Tetragonal ZrPdIn2 from first principles

The starting structure is a calculated one from the Alexandria database (agm001148328).

r2SCAN: meta-GGA DFT (our DFT code), gave the structure
HSE06: hybrid DFT (our DFT code), at the r2SCAN geometry
PBEsol: plane-wave DFT (our DFT code), relaxed for itself
HISS: hybrid DFT (our DFT code), at the r2SCAN geometry

Computing times, on virtual CPUs of a shared AMD EPYC server
Method | k-points | One run
r2SCAN (our DFT code) | 11×11×5 | 27 s on 1 CPU
r2SCAN (VASP) | 11×11×5 | not given
PBEsol (our DFT code) | 11×11×5 | 21 s on 1 CPU
MVS (VASP) | 11×11×5 | not given
r2SCAN+D3(BJ) (our DFT code) | 11×11×5 | 17 s on 1 CPU
HSE06 (our DFT code) | 10×10×5 | 34 s on 4 CPUs
HISS (our DFT code) | 10×10×5 | 37 s on 4 CPUs
One run is the wall time to compute the 4-atom cell from scratch, at fixed geometry with those k-points, plus any analysis of its bands, orbitals and charges, which differs between methods.

The Fermi velocity is from interpolated bands, which at times puts it 10 to 20% too low. HSE06 tends to make a metal's bands too wide and its moments too large, so a GGA is often nearer to measurement. HISS tends to make a metal's bands too wide and its moments too large, so a GGA is often nearer to measurement. HISS is a doubly range-separated hybrid on PBE, with exact exchange only at middle range. The density of states is a broadened average over interpolated bands, and can be 20% or more from the value at the Fermi level itself.

The crystal is tetragonal, P4/mmm (No. 123), with a = 3.219 Å, c = 7.584 Å. Its sites are Zr 1a (0, 0, 0); Pd 1b (0, 0, 1/2); In 2h (1/2, 1/2, 0.280).

At 0 K, PBEsol finds no imaginary vibration at the zone centre.

Property | Method and value
Formation energy (eV/atom) | r2SCAN gives −0.527, PBEsol gives −0.486
Volume per atom (Å³) | r2SCAN gives 19.65, PBEsol gives 19.17
Bulk modulus (GPa) | PBEsol gives 119
Density of states at E_F (states/eV per atom) | r2SCAN gives 0.38, HSE06 gives 0.33, PBEsol gives 0.41, HISS gives 0.32
Shear modulus (GPa) | PBEsol gives 47
Debye temperature from elasticity (K) | PBEsol gives 282
Highest phonon at Γ (cm⁻¹) | PBEsol gives 182
Mean Fermi velocity (10⁵ m/s) | r2SCAN gives 6.5, HSE06 gives 7.5, PBEsol gives 6.0, HISS gives 7.7

It has no band gap in r2SCAN. It has none in HSE06 or HISS either. The machine-learned potential SevenNet-0 has no result, as it relaxes the parent to another structure.